Relaxed structures: HfB2

The outermost plane of Hf on both faces of a (10-11) film of HfB2 was replaced by Ti, V or Zr. The film has 21 atoms in its cell. They relaxed, at the in-plane lattice that an earlier step gave it.

A (10-11) film of HfB2, about 15 Å thick, relaxed in PBEsol:
21
Lattice="3.1271 0 0 -1.5635 4.3842 0 0 0 26.4883" pbc="T T F"
B 0 3.456 6.609
Hf 1.564 1.643 6.859
B 1.564 4.08 7.126
B 0 0.853 8.603
Hf 0 3.333 9.011
B 1.564 1.423 9.31
B 1.564 2.535 10.765
Hf 0 0.627 11.111
B 0 3.099 11.469
B 0 4.21 12.895
Hf 1.564 2.3 13.244
B 0 0.389 13.593
B 0 1.501 15.02
Hf 0 3.972 15.377
B 1.564 2.065 15.723
B 1.564 3.176 17.179
Hf 0 1.267 17.477
B 0 3.746 17.885
B 1.564 0.52 19.362
Hf 1.564 2.957 19.629
B 0 1.144 19.879

A (10-11) film of HfB2, about 15 Å thick, with Ti for the outermost Hf, relaxed in PBEsol:
21
Lattice="3.1271 0 0 -1.5635 4.3842 0 0 0 26.2706" pbc="T T F"
B 0 3.403 6.542
Ti 1.564 1.651 6.876
B 1.564 4.058 7.015
B 0 0.86 8.475
Hf 0 3.329 8.908
B 1.564 1.42 9.2
B 1.564 2.534 10.658
Hf 0 0.624 11
B 0 3.098 11.36
B 0 4.211 12.785
Hf 1.564 2.3 13.135
B 0 0.388 13.485
B 0 1.502 14.91
Hf 0 3.975 15.271
B 1.564 2.066 15.612
B 1.564 3.18 17.071
Hf 0 1.271 17.363
B 0 3.739 17.796
B 1.564 0.542 19.255
Ti 1.564 2.949 19.395
B 0 1.196 19.728

A (10-11) film of HfB2, about 15 Å thick, with V for the outermost Hf, relaxed in PBEsol:
21
Lattice="3.1271 0 0 -1.5635 4.3842 0 0 0 26.2706" pbc="T T F"
B 0 3.336 6.557
V 1.564 1.665 6.987
B 1.564 4.039 7.011
B 0 0.847 8.478
Hf 0 3.32 8.907
B 1.564 1.415 9.204
B 1.564 2.533 10.662
Hf 0 0.625 11.002
B 0 3.099 11.363
B 0 4.209 12.788
Hf 1.564 2.3 13.135
B 0 0.39 13.482
B 0 1.501 14.908
Hf 0 3.974 15.269
B 1.564 2.067 15.609
B 1.564 3.184 17.067
Hf 0 1.28 17.363
B 0 3.753 17.792
B 1.564 0.56 19.259
V 1.564 2.935 19.283
B 0 1.263 19.713

A (10-11) film of HfB2, about 15 Å thick, with Zr for the outermost Hf, relaxed in PBEsol:
21
Lattice="3.1271 0 0 -1.5635 4.3842 0 0 0 26.2706" pbc="T T F"
B 0 3.475 6.513
Zr 1.564 1.645 6.711
B 1.564 4.075 7.048
B 0 0.85 8.498
Hf 0 3.332 8.901
B 1.564 1.421 9.202
B 1.564 2.534 10.655
Hf 0 0.627 11.003
B 0 3.099 11.359
B 0 4.21 12.787
Hf 1.564 2.3 13.135
B 0 0.39 13.484
B 0 1.5 14.912
Hf 0 3.972 15.267
B 1.564 2.065 15.616
B 1.564 3.178 17.069
Hf 0 1.267 17.37
B 0 3.75 17.772
B 1.564 0.524 19.223
Zr 1.564 2.955 19.56
B 0 1.124 19.758
